Relaxed structures: Pb3ZrTi2O9

In Pb3ZrTi2O9, one Pb atom in 6 (4-fold site) was replaced by Sb, Ba or Bi. All runs used one cell of 30 atoms, in which the atoms and the lattice relaxed.

Sb substituting for Pb (4-fold site) in Pb3ZrTi2O9 (Pm), 1 in 6, spin-polarized, relaxed in PBEsol (VASP):
30
Lattice="-5.7579 3.9808 0.1604 -5.7579 -3.9808 0.1604 3.4988 0 8.5125" pbc="T T T"
Zr -8.442 -2.007 0.422
Zr -8.442 2.007 0.422
Pb -5.473 0 0.569
Pb -11.239 0 0.729
O -4.267 -1.895 1.618
O -4.267 1.895 1.618
O -6.951 -2.193 1.715
O -6.951 2.193 1.715
O -5.786 0 3.057
O 0.264 0 3.051
Ti -5.353 -2.048 3.225
Ti -5.353 2.048 3.225
Pb -2.354 0 3.273
Sb -7.791 0 3.689
O -7.003 -1.851 4.428
O -7.003 1.851 4.428
O -4.064 -1.849 4.487
O -4.064 1.849 4.487
O -8.246 0 5.741
O -2.346 0 5.821
Pb 0.842 0 5.905
Ti -2.225 -1.949 6.022
Ti -2.225 1.949 6.022
Pb -4.931 0 6.076
O -3.71 -2.086 7.223
O -0.872 -2.091 7.163
O -3.71 2.086 7.223
O -0.872 2.091 7.163
O 0.422 0 8.407
O -5.095 0 8.722

Ba substituting for Pb (4-fold site) in Pb3ZrTi2O9 (Pm), 1 in 6, relaxed in PBEsol (VASP):
30
Lattice="-5.7502 3.9888 0.1815 -5.7502 -3.9888 0.1815 3.4617 0 8.4837" pbc="T T T"
Zr -8.408 -2.002 0.388
O -8.751 0 0.38
Zr -8.408 2.002 0.388
Pb -5.415 0 0.568
Pb -11.187 0 0.769
O -4.27 -2.005 1.643
O -4.27 2.005 1.643
O -6.988 -1.976 1.784
O -6.988 1.976 1.784
O 0.226 0 2.921
O -5.519 0 3.128
Ti -5.397 -1.958 3.233
Ti -5.397 1.958 3.233
Ba -8.285 0 3.312
Pb -2.264 0 3.328
O -1.137 -1.962 4.373
O -1.137 1.962 4.373
O -4.038 -2.014 4.456
O -4.038 2.014 4.456
O -2.473 0 5.768
Pb 0.819 0 5.808
Ti -2.202 -2.025 5.995
O -8.235 0 6.006
Pb -4.861 0 5.965
Ti -2.202 2.025 5.995
O -3.76 -1.963 7.199
O -0.925 -2.015 7.221
O -3.76 1.963 7.199
O -0.925 2.015 7.221
O 0.446 0 8.539

Bi substituting for Pb (4-fold site) in Pb3ZrTi2O9 (Pm), 1 in 6, spin-polarized, relaxed in PBEsol (VASP):
30
Lattice="-5.7755 3.9864 0.1492 -5.7755 -3.9864 0.1492 3.527 0 8.5092" pbc="T T T"
Zr -8.469 -1.986 0.393
Zr -8.469 1.986 0.393
Pb -11.203 0 0.633
Pb -5.457 0 0.555
O -4.344 -2.009 1.553
O -4.344 2.009 1.553
O -7.078 -1.867 1.8
O -7.078 1.867 1.8
O 0.153 0 2.909
O -5.596 0 3.121
Ti -5.358 -2.049 3.209
Ti -5.358 2.049 3.209
Pb -2.308 0 3.296
Bi -7.819 0 3.545
O -4 -2.029 4.41
O -4 2.029 4.41
O -6.929 -1.935 4.476
O -6.929 1.935 4.476
O -2.448 0 5.734
O -8.213 0 5.858
Pb 0.916 0 5.883
Ti -2.2 -1.964 6.004
Pb -4.894 0 6.028
Ti -2.2 1.964 6.004
O -3.751 -2.002 7.194
O -0.897 -1.966 7.201
O -3.751 2.002 7.194
O -0.897 1.966 7.201
O -5.308 0 8.614
O 0.556 0 8.577
